Relaxed structures: SiC

A uniaxial stress strained SiC along [0001]. Positive strain is tensile. The atoms and the rest of the lattice relaxed, so that the only stress is the imposed one.

SiC (R3m), -0.75% uniaxial strain along [0001], relaxed in r2SCAN:
{"group": "R3m", "cell": {"a": 3.08, "c": 127.45}, "sites": [["C", "3a", 0, 0, 0.0147], ["C", "3a", 0, 0, 0.0539], ["C", "3a", 0, 0, 0.1323], ["C", "3a", 0, 0, 0.1716], ["C", "3a", 0, 0, 0.25], ["C", "3a", 0, 0, 0.2892], ["C", "3a", 0, 0, 0.3677], ["C", "3a", 0, 0, 0.4265], ["C", "3a", 0, 0, 0.4853], ["C", "3a", 0, 0, 0.5442], ["C", "3a", 0, 0, 0.603], ["C", "3a", 0, 0, 0.6618], ["C", "3a", 0, 0, 0.7402], ["C", "3a", 0, 0, 0.7794], ["C", "3a", 0, 0, 0.8578], ["C", "3a", 0, 0, 0.8971], ["C", "3a", 0, 0, 0.9755], ["Si", "3a", 0, 0, 0.0392], ["Si", "3a", 0, 0, 0.1176], ["Si", "3a", 0, 0, 0.1568], ["Si", "3a", 0, 0, 0.2352], ["Si", "3a", 0, 0, 0.2745], ["Si", "3a", 0, 0, 0.3529], ["Si", "3a", 0, 0, 0.4117], ["Si", "3a", 0, 0, 0.4706], ["Si", "3a", 0, 0, 0.5294], ["Si", "3a", 0, 0, 0.5882], ["Si", "3a", 0, 0, 0.647], ["Si", "3a", 0, 0, 0.7255], ["Si", "3a", 0, 0, 0.7647], ["Si", "3a", 0, 0, 0.8431], ["Si", "3a", 0, 0, 0.8823], ["Si", "3a", 0, 0, 0.9607], ["Si", "3a", 0, 0, 0]]}

SiC (R3m), +0.75% uniaxial strain along [0001], relaxed in r2SCAN:
{"group": "R3m", "cell": {"a": 3.077, "c": 129.376}, "sites": [["C", "3a", 0, 0, 0.0147], ["C", "3a", 0, 0, 0.0539], ["C", "3a", 0, 0, 0.1323], ["C", "3a", 0, 0, 0.1716], ["C", "3a", 0, 0, 0.25], ["C", "3a", 0, 0, 0.2892], ["C", "3a", 0, 0, 0.3677], ["C", "3a", 0, 0, 0.4265], ["C", "3a", 0, 0, 0.4853], ["C", "3a", 0, 0, 0.5441], ["C", "3a", 0, 0, 0.603], ["C", "3a", 0, 0, 0.6618], ["C", "3a", 0, 0, 0.7402], ["C", "3a", 0, 0, 0.7794], ["C", "3a", 0, 0, 0.8578], ["C", "3a", 0, 0, 0.897], ["C", "3a", 0, 0, 0.9754], ["Si", "3a", 0, 0, 0], ["Si", "3a", 0, 0, 0.0392], ["Si", "3a", 0, 0, 0.1176], ["Si", "3a", 0, 0, 0.1569], ["Si", "3a", 0, 0, 0.2353], ["Si", "3a", 0, 0, 0.2745], ["Si", "3a", 0, 0, 0.353], ["Si", "3a", 0, 0, 0.4118], ["Si", "3a", 0, 0, 0.4706], ["Si", "3a", 0, 0, 0.5294], ["Si", "3a", 0, 0, 0.5882], ["Si", "3a", 0, 0, 0.6471], ["Si", "3a", 0, 0, 0.7255], ["Si", "3a", 0, 0, 0.7647], ["Si", "3a", 0, 0, 0.8431], ["Si", "3a", 0, 0, 0.8824], ["Si", "3a", 0, 0, 0.9608]]}

SiC (R3m), +1.5% uniaxial strain along [0001], relaxed in r2SCAN:
{"group": "R3m", "cell": {"a": 3.075, "c": 130.339}, "sites": [["C", "3a", 0, 0, 0.0147], ["C", "3a", 0, 0, 0.0539], ["C", "3a", 0, 0, 0.1323], ["C", "3a", 0, 0, 0.1715], ["C", "3a", 0, 0, 0.2499], ["C", "3a", 0, 0, 0.2892], ["C", "3a", 0, 0, 0.3677], ["C", "3a", 0, 0, 0.4265], ["C", "3a", 0, 0, 0.4853], ["C", "3a", 0, 0, 0.5441], ["C", "3a", 0, 0, 0.6029], ["C", "3a", 0, 0, 0.6618], ["C", "3a", 0, 0, 0.7402], ["C", "3a", 0, 0, 0.7794], ["C", "3a", 0, 0, 0.8578], ["C", "3a", 0, 0, 0.897], ["C", "3a", 0, 0, 0.9754], ["Si", "3a", 0, 0, 0], ["Si", "3a", 0, 0, 0.0392], ["Si", "3a", 0, 0, 0.1177], ["Si", "3a", 0, 0, 0.1569], ["Si", "3a", 0, 0, 0.2353], ["Si", "3a", 0, 0, 0.2745], ["Si", "3a", 0, 0, 0.353], ["Si", "3a", 0, 0, 0.4118], ["Si", "3a", 0, 0, 0.4706], ["Si", "3a", 0, 0, 0.5294], ["Si", "3a", 0, 0, 0.5882], ["Si", "3a", 0, 0, 0.6471], ["Si", "3a", 0, 0, 0.7255], ["Si", "3a", 0, 0, 0.7647], ["Si", "3a", 0, 0, 0.8431], ["Si", "3a", 0, 0, 0.8824], ["Si", "3a", 0, 0, 0.9608]]}

SiC (R3m), +1.5% uniaxial strain along [0001], other dimensions held, relaxed in r2SCAN:
{"group": "R3m", "cell": {"a": 3.078, "c": 130.339}, "sites": [["C", "3a", 0, 0, 0.0147], ["C", "3a", 0, 0, 0.0539], ["C", "3a", 0, 0, 0.1323], ["C", "3a", 0, 0, 0.1715], ["C", "3a", 0, 0, 0.2499], ["C", "3a", 0, 0, 0.2892], ["C", "3a", 0, 0, 0.3677], ["C", "3a", 0, 0, 0.4265], ["C", "3a", 0, 0, 0.4853], ["C", "3a", 0, 0, 0.5441], ["C", "3a", 0, 0, 0.6029], ["C", "3a", 0, 0, 0.6618], ["C", "3a", 0, 0, 0.7402], ["C", "3a", 0, 0, 0.7794], ["C", "3a", 0, 0, 0.8578], ["C", "3a", 0, 0, 0.897], ["C", "3a", 0, 0, 0.9754], ["Si", "3a", 0, 0, 0], ["Si", "3a", 0, 0, 0.0392], ["Si", "3a", 0, 0, 0.1177], ["Si", "3a", 0, 0, 0.1569], ["Si", "3a", 0, 0, 0.2353], ["Si", "3a", 0, 0, 0.2745], ["Si", "3a", 0, 0, 0.353], ["Si", "3a", 0, 0, 0.4118], ["Si", "3a", 0, 0, 0.4706], ["Si", "3a", 0, 0, 0.5294], ["Si", "3a", 0, 0, 0.5882], ["Si", "3a", 0, 0, 0.6471], ["Si", "3a", 0, 0, 0.7255], ["Si", "3a", 0, 0, 0.7647], ["Si", "3a", 0, 0, 0.8431], ["Si", "3a", 0, 0, 0.8824], ["Si", "3a", 0, 0, 0.9608]]}
